Relaxed structures: Al4Zr2C5

Biaxial strain was applied to Al4Zr2C5 in the (10-10) plane. Positive strain is tensile. The atoms and the rest of the lattice relaxed, so that the only stress is the imposed one.

Al4Zr2C5 (R-3m), -1.5% biaxial strain in the (10-10) plane, relaxed in r2SCAN (VASP):
{"group": "C2/m", "cell": {"a": 5.832, "b": 3.291, "c": 13.6, "beta": 98.17}, "sites": [["Al", "4i", 0.0894, 0.5, 0.7675], ["Al", "4i", 0.1866, 0.5, 0.0673], ["C", "2d", 0, 0.5, 0.5], ["C", "4i", 0.1353, 0.5, 0.9096], ["C", "4i", 0.234, 0, 0.7025], ["Zr", "4i", 0.1342, 0, 0.4003]]}

Al4Zr2C5 (R-3m), -1.5% biaxial strain in the (10-10) plane, relaxed in PBEsol (VASP):
{"group": "C2/m", "cell": {"a": 5.82, "b": 3.282, "c": 13.549, "beta": 98.22}, "sites": [["Al", "4i", 0.0884, 0.5, 0.7659], ["Al", "4i", 0.1869, 0.5, 0.0682], ["C", "2d", 0, 0.5, 0.5], ["C", "4i", 0.1349, 0.5, 0.909], ["C", "4i", 0.2333, 0, 0.7009], ["Zr", "4i", 0.1346, 0, 0.4011]]}

Al4Zr2C5 (R-3m), -0.75% biaxial strain in the (10-10) plane, relaxed in r2SCAN (VASP):
{"group": "C2/m", "cell": {"a": 5.809, "b": 3.316, "c": 13.701, "beta": 98.1}, "sites": [["Al", "4i", 0.0893, 0, 0.2675], ["Al", "4i", 0.1878, 0, 0.5671], ["C", "2a", 0, 0, 0], ["C", "4i", 0.1359, 0, 0.4093], ["C", "4i", 0.234, 0.5, 0.2021], ["Zr", "4i", 0.1339, 0.5, 0.9004]]}

Al4Zr2C5 (R-3m), -0.75% biaxial strain in the (10-10) plane, relaxed in PBEsol (VASP):
{"group": "C2/m", "cell": {"a": 5.796, "b": 3.307, "c": 13.649, "beta": 98.13}, "sites": [["Al", "4i", 0.0885, 0, 0.2658], ["Al", "4i", 0.1881, 0, 0.5681], ["C", "2a", 0, 0, 0], ["C", "4i", 0.1356, 0, 0.4087], ["C", "4i", 0.2334, 0.5, 0.2006], ["Zr", "4i", 0.1341, 0.5, 0.9012]]}

Al4Zr2C5 (R-3m), +0.75% biaxial strain in the (10-10) plane, relaxed in r2SCAN (VASP):
{"group": "C2/m", "cell": {"a": 5.765, "b": 3.366, "c": 13.904, "beta": 97.97}, "sites": [["Al", "4i", 0.0889, 0.5, 0.7674], ["Al", "4i", 0.1902, 0.5, 0.067], ["C", "2d", 0, 0.5, 0.5], ["C", "4i", 0.1369, 0.5, 0.9088], ["C", "4i", 0.2339, 0, 0.7015], ["Zr", "4i", 0.1332, 0, 0.4007]]}

Al4Zr2C5 (R-3m), +0.75% biaxial strain in the (10-10) plane, relaxed in PBEsol (VASP):
{"group": "C2/m", "cell": {"a": 5.748, "b": 3.357, "c": 13.85, "beta": 97.96}, "sites": [["Al", "4i", 0.0886, 0.5, 0.7657], ["Al", "4i", 0.1906, 0.5, 0.068], ["C", "2d", 0, 0.5, 0.5], ["C", "4i", 0.1367, 0.5, 0.9082], ["C", "4i", 0.2334, 0, 0.6999], ["Zr", "4i", 0.1334, 0, 0.4015]]}

Al4Zr2C5 (R-3m), +1.5% biaxial strain in the (10-10) plane, relaxed in r2SCAN (VASP):
{"group": "C2/m", "cell": {"a": 5.743, "b": 3.391, "c": 14.005, "beta": 97.92}, "sites": [["Al", "4i", 0.0885, 0.5, 0.7672], ["Al", "4i", 0.1915, 0.5, 0.0671], ["C", "2d", 0, 0.5, 0.5], ["C", "4i", 0.1373, 0.5, 0.9086], ["C", "4i", 0.2338, 0, 0.7012], ["Zr", "4i", 0.1329, 0, 0.4009]]}

Al4Zr2C5 (R-3m), +1.5% biaxial strain in the (10-10) plane, relaxed in PBEsol (VASP):
{"group": "C2/m", "cell": {"a": 5.725, "b": 3.382, "c": 13.95, "beta": 97.89}, "sites": [["Al", "4i", 0.0885, 0.5, 0.7655], ["Al", "4i", 0.1919, 0.5, 0.068], ["C", "2d", 0, 0.5, 0.5], ["C", "4i", 0.1373, 0.5, 0.9079], ["C", "4i", 0.2334, 0, 0.6996], ["Zr", "4i", 0.1331, 0, 0.4017]]}

Al4Zr2C5 (R-3m), +1.5% biaxial strain in the (10-10) plane, other dimensions held, relaxed in r2SCAN (VASP):
{"group": "C2/m", "cell": {"a": 5.787, "b": 3.391, "c": 14.005, "beta": 97.92}, "sites": [["Al", "4i", 0.0883, 0.5, 0.7672], ["Al", "4i", 0.1906, 0.5, 0.0671], ["C", "2d", 0, 0.5, 0.5], ["C", "4i", 0.1369, 0.5, 0.9086], ["C", "4i", 0.2335, 0, 0.7011], ["Zr", "4i", 0.1333, 0, 0.4009]]}

Al4Zr2C5 (R-3m), +1.5% biaxial strain in the (10-10) plane, other dimensions held, relaxed in PBEsol (VASP):
{"group": "C2/m", "cell": {"a": 5.771, "b": 3.382, "c": 13.951, "beta": 97.93}, "sites": [["Al", "4i", 0.0882, 0.5, 0.7654], ["Al", "4i", 0.191, 0.5, 0.0681], ["C", "2d", 0, 0.5, 0.5], ["C", "4i", 0.1369, 0.5, 0.908], ["C", "4i", 0.2332, 0, 0.6995], ["Zr", "4i", 0.1335, 0, 0.4017]]}
